Relaxed structures: SnSiO4

In SnSiO4, every Sn atom was replaced by Ti, Ge, Hf or Pb. Each began in the structure of SnSiO4, and the atoms and the lattice relaxed within its symmetry.

GeSiO4 (F-43m), unstable to distortion according to a learned potential, relaxed in HSE06:
{"group": "F-43m", "cell": {"a": 7.653}, "sites": [["Ge", "4b", 0, 0, 0.5], ["O", "16e", 0.1291, 0.1291, 0.6291], ["Si", "4d", 0.25, 0.25, 0.75]]}

HfSiO4 (F-43m), relaxed in HSE06 (doubtful):
{"group": "F-43m", "cell": {"a": 8.196}, "sites": [["Hf", "4b", 0, 0, 0.5], ["O", "16e", 0.136, 0.136, 0.636], ["Si", "4d", 0.25, 0.25, 0.75]]}

PbSiO4 (F-43m), unstable to distortion according to a learned potential, relaxed in HSE06:
{"group": "F-43m", "cell": {"a": 8.294}, "sites": [["O", "16e", 0.138, 0.138, 0.638], ["Pb", "4b", 0, 0, 0.5], ["Si", "4d", 0.25, 0.25, 0.75]]}

PbSiO4 (F-43m), unstable to distortion according to a learned potential, relaxed in PBEsol:
{"group": "F-43m", "cell": {"a": 8.345}, "sites": [["O", "16e", 0.1382, 0.1382, 0.6382], ["Pb", "4b", 0, 0, 0.5], ["Si", "4d", 0.25, 0.25, 0.75]]}

PbSiO4 (F-43m), unstable to distortion according to a learned potential, relaxed in r2SCAN:
{"group": "F-43m", "cell": {"a": 8.324}, "sites": [["O", "16e", 0.1383, 0.1383, 0.6383], ["Pb", "4b", 0, 0, 0.5], ["Si", "4d", 0.25, 0.25, 0.75]]}

PbSiO4 (F-43m), held on the lattice of SnSiO4, relaxed in HSE06:
{"group": "F-43m", "cell": {"a": 8.095}, "sites": [["O", "16e", 0.1377, 0.1377, 0.6377], ["Pb", "4b", 0, 0, 0.5], ["Si", "4d", 0.25, 0.25, 0.75]]}

PbSiO4 (F-43m), held on the lattice of SnSiO4, relaxed in PBEsol:
{"group": "F-43m", "cell": {"a": 8.128}, "sites": [["O", "16e", 0.1378, 0.1378, 0.6378], ["Pb", "4b", 0, 0, 0.5], ["Si", "4d", 0.25, 0.25, 0.75]]}

PbSiO4 (F-43m), held on the lattice of SnSiO4, relaxed in r2SCAN:
{"group": "F-43m", "cell": {"a": 8.108}, "sites": [["O", "16e", 0.1379, 0.1379, 0.6379], ["Pb", "4b", 0, 0, 0.5], ["Si", "4d", 0.25, 0.25, 0.75]]}
